Orthorhombic InCuS from first principles

InCuS was derived from AgCuS (Pmc21) by replacing Ag by In.

The geometry is from PBEsol (VASP, 520 eV cutoff) under symmetry constraints. Single-point runs followed with the hybrid HSE06 (VASP). Values from the machine-learned potential MACE-MPA-0 follow a separate relaxation.

Computing times, on virtual CPUs of a shared AMD EPYC server
Method | k-points | One run
PBEsol (VASP) | 9×5×4 | 5 min on 4 CPUs
r2SCAN (VASP) | 9×5×4 | 7 min on 8 CPUs
SCAN0 (VASP) | 5×3×2 | 22 min on 16 CPUs
HSE06 (VASP) | 5×3×3 | 27 min on 16 CPUs
MACE-MPA-0 | n/a | under 1 s on 1 CPU
One run is the wall time to compute the 12-atom cell from scratch, at fixed geometry with those k-points, plus any analysis of its bands, orbitals and charges, which differs between methods. Semilocal runs correct the energies, forces and stresses of SCAN0 (VASP) for a coarse k-mesh, and a single run's time leaves them out.

An atom moved by 1.0 Å as the cell relaxed, so its bonds may not be those that it was built with. The formation energy's elemental references include the S8 molecule.

The crystal is orthorhombic (Pnma). Its primitive cell in fractional coordinates:
a, b, c = 3.951, 6.351, 9.235 Å; α, β, γ = 90°, 90°, 90°
S 0 0.3487 0.32
S 0 0.6513 0.82
S 0.5 0.1513 0.7047
S 0.5 0.8487 0.2047
Cu 0 0.3021 0.7674
Cu 0 0.6979 0.2674
Cu 0.5 0.1979 0.2573
Cu 0.5 0.8021 0.7573
In 0 0.0307 0.0073
In 0 0.9693 0.5073
In 0.5 0.4693 0.0175
In 0.5 0.5307 0.5175

Method | Band gap (eV) | Formation energy (eV/atom) | Volume per atom (Å³) | Bulk modulus (GPa)
PBEsol | 0.06 | −0.225 | 19.32 | n/a
HSE06 | 0.48 | n/a | n/a | n/a
MACE-MPA-0 | n/a | −0.218 | 19.96 | 44

The PBEsol gap is so narrow that the bands may be crossed or inverted.

At 0 K, MACE-MPA-0 finds no imaginary vibration in a supercell of 48 atoms.